Computed properties of Co6Pt2SiGe3 (P3m1)

Co6Pt2SiGe3 was derived from Co6Ni2SiGe3 (P3m1; itself made from Co2Ge by substitution) by replacing Ni by Pt.

We optimised the atoms and lattice with plane-wave PBEsol in VASP, keeping the symmetry. For comparison we relaxed it with the machine-learned potential PET-OMat-S.

Computing times, on virtual CPUs of a shared Intel Xeon server
Method | k-points | One run
PBEsol (VASP) | 10×10×4 | 2.9 min on 16 CPUs
r2SCAN (VASP) | 10×10×4 | 15 min on 12 CPUs
PET-OMat-S | n/a | under 1 s on 1 CPU
One run is the wall time to compute the 12-atom cell from scratch, at fixed geometry with those k-points, plus any analysis of its bands, orbitals and charges, which differs between methods.

A machine-learned potential finds that this structure, once disturbed, distorts and gains at least 16 meV per atom. The spins were started parallel, and another order may lie lower.

data_Co6Pt2SiGe3
_symmetry_space_group_name_H-M 'P3m1'
_symmetry_Int_Tables_number 156
_cell_length_a 3.952
_cell_length_b 3.952
_cell_length_c 10.773
_cell_angle_alpha 90
_cell_angle_beta 90
_cell_angle_gamma 120
loop_
_atom_site_label
_atom_site_fract_x
_atom_site_fract_y
_atom_site_fract_z
Si1 0.3333 0.6667 0.6025
Co1 0.6667 0.3333 0.1593
Co2 0 0 0.2714
Co3 0.3333 0.6667 0.385
Co4 0.6667 0.3333 0.6035
Co5 0 0 0.7266
Co6 0 0 0.4975
Pt1 0 0 0.0291
Pt2 0.3333 0.6667 0.8843
Ge1 0.3333 0.6667 0.1467
Ge2 0.6667 0.3333 0.3776
Ge3 0.6667 0.3333 0.8165

Property | PBEsol | PET-OMat-S
Formation energy (eV/atom) | −0.254 | −0.185
Spin moment per atom (μB) | 0.16 | n/a
Volume per atom (Å³) | 12.14 | 12.73
Bulk modulus (GPa) | n/a | 156

It has no band gap in PBEsol, and the states at the Fermi level are mainly Co d. r2SCAN in the program VASP disagrees on the spin moment per atom, giving 0.41 μB. LDA in the program GPAW disagrees on the spin moment per atom, giving 0.00 μB. Local-orbital PBEsol in the program CP2K has no result, as it didn't converge within the allowed steps.

At 0 K, PET-OMat-S finds it unstable, with imaginary vibration in a supercell of 48 atoms (down to 74i cm⁻¹).